Relaxed structures: Fe2SeTe

Films of Fe2SeTe with (11-20) faces were cut to different thicknesses. Each has the bulk's composition, and bare surfaces. The in-plane lattice was held at the bulk's, and all atoms relaxed.

Fe2SeTe (P-6m2), spin-polarized, relaxed in PBE (Quantum ESPRESSO):
{"group": "P-6m2", "cell": {"a": 4.027, "c": 5.098}, "sites": [["Fe", "2g", 0, 0, 0.2663], ["Se", "1f", "2/3", "1/3", 0.5], ["Te", "1c", "1/3", "2/3", 0]]}

The (11-20) surface of Fe2SeTe (P-6m2), 6.0 Å film, spin-polarized, relaxed in PBE (Quantum ESPRESSO):
12
Lattice="5.0986 0 0 0 6.9754 0 0 0 17" pbc="T T F"
Se 2.549 4.477 5.418
Te 0 1.33 6.101
Fe 1.177 3.499 6.944
Fe 3.921 3.499 6.944
Fe 1.107 0.724 8.5
Fe 3.991 0.724 8.5
Se 2.549 2.529 8.5
Te 0 5.29 8.5
Fe 1.177 3.499 10.056
Fe 3.921 3.499 10.056
Te 0 1.33 10.899
Se 2.549 4.477 11.582

The (11-20) surface of Fe2SeTe (P-6m2), 8.0 Å film, spin-polarized, relaxed in PBE (Quantum ESPRESSO):
16
Lattice="5.0986 0 0 0 6.9754 0 0 0 19" pbc="T T F"
Te 0 1.744 4.954
Se 2.549 5.232 5.387
Fe 1.216 0.005 6.617
Fe 3.882 0.005 6.617
Fe 1.216 3.482 6.617
Fe 3.882 3.482 6.617
Se 2.549 1.744 7.889
Te 0 5.232 8.283
Te 0 1.744 10.717
Se 2.549 5.232 11.111
Fe 1.216 3.493 12.383
Fe 3.882 3.493 12.383
Fe 1.216 6.97 12.383
Fe 3.882 6.97 12.383
Se 2.549 1.744 13.613
Te 0 5.232 14.046
